Cubic HfFeZn4 from first principles

The starting structure is a calculated one from the Alexandria database (agm001175283).

PBEsol: plane-wave DFT (our DFT code), gave the structure
HSE06: hybrid DFT (our DFT code), relaxed for itself
SevenNet-0: machine-learned potential, relaxed for itself
MGGAC: meta-GGA DFT (VASP), at the PBEsol geometry

Computing times, on virtual CPUs of a shared AMD EPYC server
Method | k-points | One run
PBEsol (our DFT code) | 9×9×9 | 26 s on 1 CPU
MGGAC (VASP) | 9×9×9 | not given
r2SCAN+SOC (VASP) | 9×9×9 | not given
r2SCAN (our DFT code) | 9×9×9 | 22 s on 1 CPU
HISS (our DFT code) | 9×9×9 | 49 s on 8 CPUs
HSE06 (our DFT code) | 9×9×9 | 68 s on 8 CPUs
SevenNet-0 | n/a | under 1 s on 1 CPU
PBEsol+DMFT (w2dynamics) | 8×8×8 | not given
One run is the wall time to compute the 6-atom cell from scratch, at fixed geometry with those k-points, plus any analysis of its bands, orbitals and charges, which differs between methods. DMFT's k-points and times are for primitive cells, which can have fewer atoms, and one run covers its bands and all the iterations of its loop.

The properties listed below are for a state with no moment on Fe. MGGAC is a meta-GGA whose exchange comes from a model hole and depends on the kinetic energy density alone.

data_HfFeZn4
_symmetry_space_group_name_H-M 'F-43m'
_symmetry_Int_Tables_number 216
_cell_length_a 6.905
_cell_length_b 6.905
_cell_length_c 6.905
_cell_angle_alpha 90
_cell_angle_beta 90
_cell_angle_gamma 90
loop_
_atom_site_label
_atom_site_fract_x
_atom_site_fract_y
_atom_site_fract_z
Fe1 0.25 0.25 0.25
Zn1 0.1243 0.1243 0.6243
Hf1 0 0 0

Property | Method and value
Band gap (eV) | PBEsol gives 0.59, HSE06 gives 0.03, MGGAC gives 0.36
Formation energy (eV/atom) | PBEsol gives −0.116, HSE06 gives 0.201, SevenNet-0 gives −0.042
Volume per atom (Å³) | PBEsol gives 13.72, HSE06 gives 14.20, SevenNet-0 gives 15.29
Bulk modulus (GPa) | PBEsol gives 147, SevenNet-0 gives 117
Harmonic-mean electron mass (m_e) | MGGAC gives 2.023
Harmonic-mean hole mass (m_e) | PBEsol gives 0.34, MGGAC gives 0.41
Shear modulus (GPa) | PBEsol gives 80, SevenNet-0 gives 27
Debye temperature from elasticity (K) | PBEsol gives 392, SevenNet-0 gives 237

In PBEsol the gap is nearly direct. r2SCAN in our DFT code disagrees on the harmonic-mean electron mass, giving 3.629 m_e. AM05 in the program VASP disagrees on the harmonic-mean electron mass, giving 3.592 m_e. Dynamical mean-field theory (PBEsol+DMFT in w2dynamics; U = 6.6 eV and J = 0.82 eV on Fe d) describes the paramagnet at 600 K. Such results depend on U and J, and a gap is typically 0.6 eV off. The paramagnet is an insulator, whose states are 73% Fe d just below the gap and 32% just above. It has a gap of about 0.5 eV and no large unscreened d moment.

At 0 K, PBEsol finds no imaginary vibration at the zone centre.